Orthorhombic Ca3Cd2 from first principles

This crystal was derived from Ca3Ag2 (Immm) by replacing Ag by Cd.

Method
We optimised the atoms and lattice with plane-wave PBEsol, keeping the symmetry. For comparison we relaxed it with the hybrid HSE06.

Computing times, on virtual CPUs of a shared AMD EPYC server
Method | k-points | One run
PBEsol | 10×10×10 | 62 s on 1 CPU
r2SCAN | 10×10×10 | 1.9 min on 1 CPU
HSE06 | 8×8×8 | 52 s on 8 CPUs
HISS | 8×8×8 | 52 s on 8 CPUs
One run is the wall time to compute the 5-atom cell from scratch, at fixed geometry with those k-points, plus any analysis of its bands, orbitals and charges, which differs between methods.

A machine-learned potential finds that this structure, once disturbed, distorts and gains at least 17 meV per atom. The plasma energy is the unscreened one, from the bands' slopes on the Fermi surface, which was sampled on a fine grid of its own, and not on the k-mesh. It is not the plasmon's energy, which is shifted by transitions between bands. Among metals that have been measured, Drude fits to optical data mostly come within 10% of such values for simple and noble metals. They are up to about 40% lower for transition metals and their compounds, and lower still for strongly correlated ones. The mean over directions is a root mean square. The product ρλ of resistivity and mean free path follows from the Fermi surface alone, which was sampled on a fine grid of its own, and not on the k-mesh. It assumes one mean free path λ for all electrons, and gives neither ρ nor λ by itself. The smaller it is, the less resistivity a thin film's or wire's surfaces add. As a guide to real films it is rough: among metals that have been measured, fits to resistivity against thickness match it for some, and are larger for most, at times tenfold. The mean over directions is a harmonic one. HSE06 tends to make a metal's bands too wide and its moments too large, so a GGA is often nearer to measurement.

Structure
{"space_group": "Immm (No. 71)", "abc_angstrom": [5.067, 6.813, 8.817], "angles": [90, 90, 90], "sites": [["Ca", "2a", 0, 0, 0], ["Ca", "4j", 0, 0.5, 0.2025], ["Cd", "4h", 0, 0.2061, 0.5]]}

Properties
Property | PBEsol | HSE06
Formation energy (eV/atom) | −0.258 | −0.241
Volume per atom (Å³) | 30.44 | 32.87
Drude plasma energy (mean over directions), in eV | 4.37 | n/a
Resistivity times mean free path, ρλ (mean over directions), in 10⁻¹⁶ Ω m² | 14.8 | n/a

It has no band gap in PBEsol, and the states at the Fermi level are mainly Ca d and Cd p. It has none in HSE06 or HISS either.

Stability
At 0 K, PBEsol finds no imaginary vibration at the zone centre, though the machine-learned potential PET-OMAD-S finds it unstable, with imaginary vibration in a supercell of 40 atoms (down to 31i cm⁻¹).